Computed properties of CuBiO3 (Pnma)

The starting structure is a calculated one from the Alexandria database (agm002171203).

How was it computed?
PBEsol: plane-wave DFT (our DFT code), gave the structure
MACE-MPA-0: machine-learned potential, relaxed for itself
r2SCAN: meta-GGA DFT (VASP), at the PBEsol geometry

Computing times, on virtual CPUs of a shared AMD EPYC server
Method | k-points | One run
PBEsol (our DFT code) | 5×4×6 | 72 s on 1 CPU
r2SCAN (VASP) | 5×4×6 | not given
HSE06 (our DFT code) | 5×4×6 | 91 s on 8 CPUs
HISS (our DFT code) | 5×4×6 | 1.8 min on 8 CPUs
MACE-MPA-0 | n/a | under 1 s on 1 CPU
PBEsol+DMFT (w2dynamics) | 6×6×6 | not given
One run is the wall time to compute the 20-atom cell from scratch, at fixed geometry with those k-points, plus any analysis of its bands, orbitals and charges, which differs between methods. DMFT's k-points and times are for primitive cells, which can have fewer atoms, and one run covers its bands and all the iterations of its loop.

The density of states is a broadened average over interpolated bands, and can be 20% or more from the value at the Fermi level itself.

Where are the atoms?
The crystal is orthorhombic (Pnma). Its primitive cell in fractional coordinates:
a, b, c = 6.597, 7.002, 5.29 Å; α, β, γ = 90°, 90°, 90°
O 0.4502 0.25 0.617
O 0.5498 0.75 0.383
O 0.0498 0.75 0.117
O 0.9502 0.25 0.883
O 0.152 0.5413 0.7132
O 0.848 0.4587 0.2868
O 0.348 0.4587 0.2132
O 0.652 0.5413 0.7868
O 0.652 0.9587 0.7868
O 0.348 0.0413 0.2132
O 0.848 0.0413 0.2868
O 0.152 0.9587 0.7132
Cu 0 0 0
Cu 0.5 0 0.5
Cu 0.5 0.5 0.5
Cu 0 0.5 0
Bi 0.1034 0.25 0.486
Bi 0.8966 0.75 0.514
Bi 0.3966 0.75 0.986
Bi 0.6034 0.25 0.014

What does the calculation predict?
Property | Method and value
Formation energy (eV/atom) | PBEsol gives −0.879, MACE-MPA-0 gives −1.031
Volume per atom (Å³) | PBEsol gives 12.22, MACE-MPA-0 gives 13.13
Bulk modulus (GPa) | PBEsol gives 87, MACE-MPA-0 gives 76
Density of states within 0.4 eV of E_F (states/eV per atom) | PBEsol gives 0.45, r2SCAN gives 0.40

It has no band gap in PBEsol, and the states at the Fermi level are mainly O p and Cu d. Dynamical mean-field theory (PBEsol+DMFT in w2dynamics; U = 9.4 eV and J = 0.98 eV on Cu d; a static U of 8 eV on O p) describes the paramagnet at 600 K. Such results depend on U and J, and some true Mott insulators stay metals. The paramagnet is a Fermi liquid. It has a mass enhancement of 1.1 and no large unscreened d moment.

What is known of its stability?
At 0 K, PBEsol finds no imaginary vibration at the zone centre.